Computed properties of RbLi2Bi (R3m)

RbLi2Bi was derived from RbLi2Sb (R3m) by replacing Sb by Bi.

We optimised the atoms and lattice with plane-wave PBEsol in VASP, keeping the symmetry. For comparison we relaxed it with the machine-learned potential PET-OMat-S and r2SCAN (VASP).

Computing times, on virtual CPUs of a shared Intel Xeon server
Method | k-points | One run
PBEsol (VASP) | 9×9×9 | 1.7 min on 1 CPU
r2SCAN (VASP) | 9×9×9 | 5.2 min on 1 CPU
HSE06 (VASP) | 8×8×8 | 5.2 min on 16 CPUs
PET-OMat-S | n/a | under 1 s on 1 CPU
One run is the wall time to compute the 4-atom cell from scratch, at fixed geometry with those k-points, plus any analysis of its bands, orbitals and charges, which differs between methods. HSE06 (VASP) takes its exact exchange from every second k-point along each axis.

Spin-orbit coupling is left out of the properties listed below, though the crystal holds Bi. The density of states is a broadened average over interpolated bands, and can be 20% or more from the value at the Fermi level itself.

The crystal is trigonal, R3m (No. 160, hexagonal axes), with a = 4.882 Å, c = 19.343 Å. Its sites are Li 3a (0, 0, 0.1712), 3a (0, 0, 0.4815); Rb 3a (0, 0, 0.9998); Bi 3a (0, 0, 0.8077).

At 0 K, PBEsol finds no imaginary vibration at the zone centre.

Property | PBEsol | PET-OMat-S | r2SCAN
Band gap (eV) | 0.00 | n/a | 0.30
Formation energy (eV/atom) | −0.471 | −0.454 | −0.591
Volume per atom (Å³) | 33.27 | 35.04 | 34.16
Bulk modulus (GPa) | 15 | 14 | n/a
Density of states at E_F (states/eV per atom) | 0.05 | n/a | n/a
Shear modulus (GPa) | 7 | 6 | n/a
Highest phonon at Γ (cm⁻¹) | 367 | 355 | n/a

It has no band gap in PBEsol, and the states at the Fermi level are mainly Bi p. r2SCAN-L in the program VASP has no result, as its relaxation didn't settle in 14 steps.